Relaxed structures: Mo3ReS5Se3

Biaxial strain was applied to Mo3ReS5Se3 in the (100) plane. Positive strain is tensile. Indices refer to the conventional cell of the ordered crystal (Cm). The atoms and the rest of the lattice relaxed, so that the only stress is the imposed one.

Mo3ReS5Se3 (Cm), -2.4% biaxial strain in the (100) plane, relaxed in PBE+D3(BJ) (VASP):
{"group": "Cm", "cell": {"a": 25.52, "b": 3.097, "c": 5.381, "beta": 102.17}, "sites": [["Mo", "2a", 0.1298, 0, 0.7995], ["Mo", "2a", 0.3717, 0, 0.7067], ["Mo", "2a", 0.3718, 0.5, 0.2026], ["Re", "2a", 0.1306, 0.5, 0.2952], ["S", "2a", 0.1926, 0, 0.525], ["S", "2a", 0.1933, 0.5, 0.0284], ["S", "2a", 0.3081, 0, 0.9742], ["S", "2a", 0.309, 0.5, 0.4749], ["S", "2a", 0.4353, 0, 0.1012], ["Se", "2a", 0.0576, 0, 0.3915], ["Se", "2a", 0.0578, 0.5, 0.893], ["Se", "2a", 0.4423, 0.5, 0.6079]]}

Mo3ReS5Se3 (Cm), -1.2% biaxial strain in the (100) plane, relaxed in PBE+D3(BJ) (VASP):
{"group": "Cm", "cell": {"a": 25.42, "b": 3.135, "c": 5.447, "beta": 102.29}, "sites": [["Mo", "2a", 0.1282, 0.5, 0.2935], ["Mo", "2a", 0.1283, 0, 0.7988], ["Mo", "2a", 0.3702, 0.5, 0.1874], ["Re", "2a", 0.3697, 0, 0.7165], ["S", "2a", 0.0649, 0.5, 0.8998], ["S", "2a", 0.1906, 0, 0.525], ["S", "2a", 0.1917, 0.5, 0.0261], ["S", "2a", 0.3055, 0, 0.972], ["S", "2a", 0.3096, 0.5, 0.4751], ["Se", "2a", 0.0582, 0, 0.3942], ["Se", "2a", 0.4399, 0.5, 0.6038], ["Se", "2a", 0.4432, 0, 0.1077]]}

Mo3ReS5Se3 (Cm), +1.2% biaxial strain in the (100) plane, relaxed in PBE+D3(BJ) (VASP):
{"group": "Cm", "cell": {"a": 25.186, "b": 3.211, "c": 5.58, "beta": 102.72}, "sites": [["Mo", "2a", 0.1281, 0.5, 0.2925], ["Mo", "2a", 0.1282, 0, 0.7991], ["Mo", "2a", 0.3704, 0.5, 0.1844], ["Re", "2a", 0.37, 0, 0.7202], ["S", "2a", 0.0651, 0.5, 0.8998], ["S", "2a", 0.1901, 0, 0.5244], ["S", "2a", 0.1913, 0.5, 0.0253], ["S", "2a", 0.306, 0, 0.973], ["S", "2a", 0.3109, 0.5, 0.4769], ["Se", "2a", 0.0586, 0, 0.3943], ["Se", "2a", 0.4384, 0.5, 0.6025], ["Se", "2a", 0.4428, 0, 0.1076]]}

Mo3ReS5Se3 (Cm), +2.4% biaxial strain in the (100) plane, relaxed in PBE+D3(BJ) (VASP):
{"group": "Cm", "cell": {"a": 25.057, "b": 3.249, "c": 5.646, "beta": 102.95}, "sites": [["Mo", "2a", 0.1294, 0, 0.815], ["Mo", "2a", 0.3719, 0, 0.7081], ["Mo", "2a", 0.3719, 0.5, 0.2009], ["Re", "2a", 0.1299, 0.5, 0.2801], ["S", "2a", 0.1886, 0, 0.522], ["S", "2a", 0.1934, 0.5, 0.0266], ["S", "2a", 0.3088, 0, 0.975], ["S", "2a", 0.3102, 0.5, 0.4759], ["S", "2a", 0.4348, 0, 0.1003], ["Se", "2a", 0.0577, 0.5, 0.8928], ["Se", "2a", 0.062, 0, 0.3973], ["Se", "2a", 0.4413, 0.5, 0.6061]]}

Mo3ReS5Se3 (Cm), +2.4% biaxial strain in the (100) plane, other dimensions held, relaxed in PBE+D3(BJ) (VASP):
{"group": "Cm", "cell": {"a": 25.336, "b": 3.249, "c": 5.646, "beta": 102.79}, "sites": [["Mo", "2a", 0.1294, 0, 0.8155], ["Mo", "2a", 0.3719, 0.5, 0.2008], ["Mo", "2a", 0.372, 0, 0.7079], ["Re", "2a", 0.1298, 0.5, 0.2797], ["S", "2a", 0.1879, 0, 0.5214], ["S", "2a", 0.1928, 0.5, 0.0261], ["S", "2a", 0.3095, 0, 0.9756], ["S", "2a", 0.3109, 0.5, 0.4766], ["S", "2a", 0.4341, 0, 0.0994], ["Se", "2a", 0.0583, 0.5, 0.8936], ["Se", "2a", 0.0627, 0, 0.3983], ["Se", "2a", 0.4406, 0.5, 0.6051]]}
